Relaxed structures from a DFT study of Si (Fd-3m) with B on 0.463% of the Si sites (2.3×10²⁰ cm⁻³); periodic array of neutral dopants, at the undoped r2SCAN lattice

They can include metastable forms, forms that only their symmetry keeps from distorting, and reference structures, such as a clean host or a free molecule. Many lattices were held, and may come from another functional.

A doped cell (1 B and 215 Si atoms), relaxed in r2SCAN on the undoped crystal's lattice:
216
Lattice="16.333 0 0 0 16.333 0 0 0 16.333" pbc="T T T"
Si 0.736 0.695 0.625
Si 6.069 0.666 0.625
Si 3.388 3.347 0.625
Si 3.418 14.347 0.625
Si 11.569 0.681 0.677
Si 8.841 3.398 0.676
Si 14.301 3.399 0.677
Si 0.684 6.115 0.677
Si 6.12 6.119 0.676
Si 11.57 6.122 0.677
Si 3.403 8.847 0.677
Si 8.844 8.848 0.677
Si 14.294 8.846 0.677
Si 0.685 11.575 0.676
Si 6.121 11.579 0.677
Si 11.569 11.572 0.677
Si 8.837 14.295 0.677
Si 14.298 14.296 0.676
Si 4.764 2.042 2.024
Si 10.205 2.041 2.038
Si 15.685 2.033 2.009
Si 2.05 4.732 2.009
Si 7.484 4.762 2.04
Si 12.934 4.759 2.037
Si 4.763 7.482 2.038
Si 10.208 7.486 2.039
Si 15.657 7.482 2.037
Si 2.043 10.212 2.038
Si 7.482 10.212 2.037
Si 12.931 10.209 2.039
Si 10.204 12.935 2.037
Si 15.654 12.932 2.04
Si 4.755 12.963 2.009
Si 2.042 15.653 2.024
Si 7.454 15.661 2.009
Si 12.934 15.654 2.038
Si 3.403 0.681 3.39
Si 8.829 0.678 3.385
Si 14.309 0.683 3.385
Si 0.684 3.399 3.393
Si 6.12 3.398 3.397
Si 11.57 3.4 3.4
Si 3.401 6.107 3.385
Si 8.846 6.123 3.401
Si 14.294 6.123 3.4
Si 0.684 8.846 3.4
Si 6.122 8.848 3.4
Si 11.569 8.847 3.401
Si 3.405 11.587 3.385
Si 8.845 11.572 3.4
Si 14.293 11.571 3.401
Si 0.685 14.296 3.397
Si 6.121 14.295 3.393
Si 11.569 14.294 3.4
Si 2.044 2.039 4.758
Si 7.482 2.041 4.76
Si 12.938 2.038 4.756
Si 4.763 4.76 4.76
Si 10.208 4.761 4.763
Si 15.657 4.759 4.76
Si 2.045 7.478 4.756
Si 7.483 7.486 4.763
Si 12.932 7.484 4.762
Si 4.76 10.216 4.756
Si 10.207 10.21 4.762
Si 15.655 10.209 4.763
Si 2.043 12.934 4.76
Si 7.482 12.935 4.76
Si 12.931 12.933 4.763
Si 4.761 15.655 4.758
Si 10.2 15.656 4.756
Si 15.656 15.654 4.76
Si 0.684 0.681 6.125
Si 6.121 0.681 6.125
Si 11.569 0.681 6.125
Si 3.403 3.399 6.125
Si 8.844 3.4 6.126
Si 14.294 3.4 6.124
Si 0.684 6.122 6.124
Si 6.122 6.122 6.126
Si 11.569 6.124 6.125
Si 3.403 8.847 6.125
Si 8.846 8.847 6.125
Si 14.293 8.847 6.125
Si 0.684 11.572 6.126
Si 6.122 11.572 6.124
Si 11.569 11.57 6.125
Si 3.403 14.295 6.125
Si 8.844 14.294 6.124
Si 14.294 14.294 6.126
Si 4.761 2.039 7.491
Si 10.2 2.038 7.494
Si 15.656 2.041 7.489
Si 2.043 4.76 7.489
Si 7.482 4.759 7.49
Si 12.931 4.761 7.486
Si 4.76 7.478 7.494
Si 10.207 7.484 7.488
Si 15.655 7.486 7.486
Si 2.045 10.216 7.494
Si 7.483 10.209 7.486
Si 12.932 10.21 7.488
Si 4.763 12.934 7.489
Si 10.208 12.933 7.486
Si 15.657 12.935 7.49
Si 2.044 15.655 7.491
Si 7.482 15.654 7.489
Si 12.938 15.656 7.494
Si 11.569 3.4 8.85
Si 8.845 6.123 8.849
Si 14.293 6.123 8.848
Si 0.684 8.848 8.85
Si 6.122 8.846 8.85
Si 11.569 8.847 8.848
Si 8.846 11.571 8.848
Si 14.294 11.572 8.849
Si 11.57 14.294 8.85
Si 3.403 0.681 8.86
Si 8.829 0.683 8.865
Si 14.309 0.678 8.865
Si 0.685 3.398 8.853
Si 6.121 3.399 8.857
Si 3.405 6.107 8.865
Si 3.401 11.587 8.865
Si 0.684 14.295 8.857
Si 6.12 14.296 8.853
Si 2.042 2.042 10.225
Si 7.454 2.033 10.24
Si 12.934 2.041 10.212
Si 4.755 4.732 10.24
Si 10.204 4.759 10.212
Si 15.654 4.762 10.21
Si 2.043 7.482 10.212
Si 7.482 7.482 10.212
Si 12.931 7.486 10.211
Si 4.763 10.212 10.212
Si 10.208 10.209 10.211
Si 15.657 10.212 10.212
Si 7.484 12.932 10.21
Si 12.934 12.935 10.212
Si 2.05 12.963 10.24
Si 4.764 15.653 10.225
Si 10.205 15.654 10.212
Si 15.685 15.661 10.24
Si 0.736 0.666 11.625
Si 6.069 0.695 11.625
Si 11.569 0.681 11.573
Si 3.418 3.347 11.625
Si 8.837 3.399 11.573
Si 14.298 3.398 11.574
Si 0.685 6.119 11.574
Si 6.121 6.115 11.573
Si 11.569 6.122 11.572
Si 3.403 8.847 11.573
Si 8.844 8.846 11.572
Si 14.294 8.848 11.572
Si 0.684 11.579 11.573
Si 6.12 11.575 11.574
Si 11.57 11.572 11.572
Si 3.388 14.347 11.625
Si 8.841 14.296 11.574
Si 14.301 14.295 11.573
Si 10.203 2.039 12.933
Si 15.67 2.042 12.93
Si 2.042 4.747 12.93
Si 7.454 4.732 12.939
Si 12.934 4.76 12.931
Si 4.761 7.481 12.933
Si 10.2 7.478 12.934
Si 15.656 7.482 12.931
Si 2.044 10.213 12.933
Si 7.482 10.212 12.931
Si 12.938 10.216 12.934
Si 4.764 12.947 12.93
Si 10.205 12.934 12.931
Si 15.685 12.963 12.939
Si 7.469 15.653 12.93
Si 12.936 15.655 12.933
Si 4.607 1.885 13.087
Si 2.199 15.81 13.087
B 3.403 0.681 14.291
Si 8.835 0.681 14.291
Si 14.304 0.681 14.291
Si 0.736 3.347 14.306
Si 6.069 3.347 14.277
Si 11.569 3.399 14.291
Si 3.403 6.112 14.291
Si 8.829 6.107 14.289
Si 14.309 6.107 14.294
Si 0.684 8.847 14.291
Si 6.121 8.847 14.291
Si 11.569 8.847 14.291
Si 3.403 11.582 14.291
Si 8.829 11.587 14.294
Si 14.309 11.587 14.289
Si 0.736 14.347 14.277
Si 6.069 14.347 14.306
Si 11.569 14.295 14.291
Si 2.199 1.885 15.495
Si 4.607 15.81 15.495
Si 12.936 2.039 15.65
Si 15.685 4.732 15.644
Si 2.044 7.481 15.65
Si 12.938 7.478 15.649
Si 4.761 10.213 15.65
Si 10.2 10.216 15.649
Si 7.454 12.963 15.644
Si 10.203 15.655 15.65
Si 7.469 2.042 15.652
Si 4.764 4.747 15.652
Si 10.205 4.76 15.651
Si 7.482 7.482 15.651
Si 15.656 10.212 15.651
Si 2.042 12.947 15.652
Si 12.934 12.934 15.651
Si 15.67 15.653 15.652
